Computed properties of GaB3N2As2 (Pmm2)

GaB3N2As2 was derived from AlB3N2As2 (Pmm2; itself made from BN by substitution) by replacing Al by Ga.

Method
We optimised the atoms and lattice with plane-wave rVV10 in our DFT code, keeping the symmetry. We then ran the hybrid PBE0@PBE (GPAW) and r2SCAN (our DFT code) on the result.

Computing times, on virtual CPUs of a shared Intel Xeon (Granite Rapids) server
Method | k-points | One run
rVV10 (our DFT code) | 11×6×7 | 94 s on 1 CPU
r2SCAN (our DFT code) | 11×6×7 | 6 min on 2 CPUs
PBE0@PBE (GPAW) | 6×3×4 | not given
One run is the wall time to compute the 8-atom cell from scratch, at fixed geometry with those k-points, plus any analysis of its bands, orbitals and charges, which differs between methods.

A machine-learned potential finds that this structure, once disturbed, distorts and gains at least 174 meV per atom. In r2SCAN, the conduction edge lies off the points of symmetry and was only roughly located, which at times puts the electron mass 10% or more off. In r2SCAN, the valence edge lies off the points of symmetry and was only roughly located, which at times puts the hole mass 10% or more off. The geometry comes from the rVV10 functional, which tends to make lattice constants too large, by up to about 3%.

Structure
The crystal is orthorhombic (Pmm2). Its primitive cell in POSCAR format:
GaB3N2As2
1.0
3.177 0 0
0 6.6957 0
0 0 5.5284
B N Ga As
3 2 1 2
Direct
0.5 0.5 0.0186
0.5 0 0.544
0 0.5 0.624
0.5 0 0.2942
0.5 0.5 0.7521
0 0 0.1336
0 0.5 0.2362
0 0 0.7306

Ga has 1 As at 2.23 and 2 N at 1.82 Å.

Stability
At 0 K, rVV10 finds it unstable, with imaginary vibration at the zone centre (down to 257i cm⁻¹). In rVV10 it is unstable against its elements.

Properties
Property | Method and value
Band gap (eV) | rVV10 gives 0.21, PBE0@PBE gives 1.53, r2SCAN gives 0.44
Formation energy (eV/atom) | rVV10 gives 0.144
Volume per atom (Å³) | rVV10 gives 14.70
Harmonic-mean electron mass (m_e) | r2SCAN gives 0.499
Harmonic-mean hole mass (m_e) | r2SCAN gives 0.36
Highest TO phonon at Γ (cm⁻¹) | rVV10 gives 1378

Local-orbital LDA in the program CP2K disagrees on the volume per atom, giving 13.24 Å³. The tight-binding model GFN1-xTB has no result, as it relaxes the crystal to another structure.